Relaxed structures: NbGeTe4

Sheets with different numbers of (010) layers were taken from layered NbGeTe4, stacked as in the bulk. Indices refer to the conventional cell of the ordered crystal (Cmc21). Each sheet stands free in vacuum, and its atoms and in-plane lattice relaxed.

NbGeTe4 (Cmc21), relaxed in rVV10:
{"group": "Cmc2_1", "cell": {"a": 3.9, "b": 16.32, "c": 11.06}, "sites": [["Ge", "4a", 0, 0.2305, 0.9945], ["Nb", "4a", 0, 0.3521, 0.8126], ["Te", "4a", 0, 0.0206, 0.2626], ["Te", "4a", 0, 0.1104, 0.501], ["Te", "4a", 0, 0.2735, 0.2359], ["Te", "4a", 0, 0.3833, 0.539]]}

A sheet of NbGeTe4 (Cmc21), 1 layer, relaxed in r2SCAN+D3(BJ):
12
Lattice="10.8511 0 0 0 3.8356 0 0 0 20.4847" pbc="T T F"
Te 8.191 0 6.632
Te 5.413 0 7.92
Te 10.423 1.918 8.179
Nb 7.437 1.918 8.569
Te 2.792 1.918 9.854
Ge 10.823 0 10.044
Ge 5.398 1.918 10.441
Te 8.217 0 10.631
Nb 2.012 0 11.916
Te 4.998 0 12.306
Te 10.839 1.918 12.565
Te 2.765 1.918 13.852

A sheet of NbGeTe4 (Cmc21), 1 layer, relaxed in rVV10:
12
Lattice="11.0232 0 0 0 3.8521 0 0 0 20.4847" pbc="T T F"
Te 8.36 0 6.507
Te 5.485 0 7.835
Te 10.584 1.926 8.103
Nb 7.557 1.926 8.475
Te 2.804 1.926 9.885
Ge 11.004 0 10.068
Ge 5.492 1.926 10.417
Te 8.316 0 10.599
Nb 2.046 0 12.01
Te 5.072 0 12.382
Te 10.997 1.926 12.65
Te 2.849 1.926 13.978

A sheet of NbGeTe4 (Cmc21), 2 layers, relaxed in r2SCAN+D3(BJ):
24
Lattice="10.8736 0 0 0 3.8259 0 0 0 28.6346" pbc="T T F"
Te 8.286 0 6.654
Te 5.413 0 7.999
Te 10.462 1.913 8.185
Nb 7.474 1.913 8.582
Te 2.823 1.913 9.873
Ge 0.029 0 10.003
Ge 5.432 1.913 10.454
Te 8.291 0 10.652
Nb 2.043 0 11.885
Te 5.01 0 12.305
Te 0.031 1.913 12.65
Te 2.43 1.913 14.01
Te 7.866 1.913 14.624
Te 5.468 1.913 15.984
Te 10.447 0 16.33
Nb 7.48 0 16.75
Te 2.855 0 17.983
Ge 10.869 1.913 18.18
Ge 5.466 0 18.632
Te 8.26 1.913 18.761
Nb 2.037 1.913 20.052
Te 5.025 1.913 20.449
Te 10.849 0 20.636
Te 2.85 0 21.981

A sheet of NbGeTe4 (Cmc21), 2 layers, relaxed in rVV10:
24
Lattice="11.0316 0 0 0 3.892 0 0 0 28.6346" pbc="T T F"
Te 8.363 0 6.532
Te 5.488 0 7.886
Te 10.616 1.946 8.051
Nb 7.571 1.946 8.49
Te 2.864 1.946 9.847
Ge 0.039 0 9.936
Ge 5.535 1.946 10.466
Te 8.392 0 10.586
Nb 2.062 0 11.906
Te 5.083 0 12.362
Te 11.024 1.946 12.562
Te 2.559 1.946 14.004
Te 8.074 1.946 14.631
Te 5.508 1.946 16.073
Te 10.599 0 16.273
Nb 7.578 0 16.729
Te 2.876 0 18.048
Ge 0.019 1.946 18.169
Ge 5.555 0 18.699
Te 8.38 1.946 18.788
Nb 2.055 1.946 20.144
Te 5.1 1.946 20.584
Te 11.004 0 20.749
Te 2.847 0 22.102
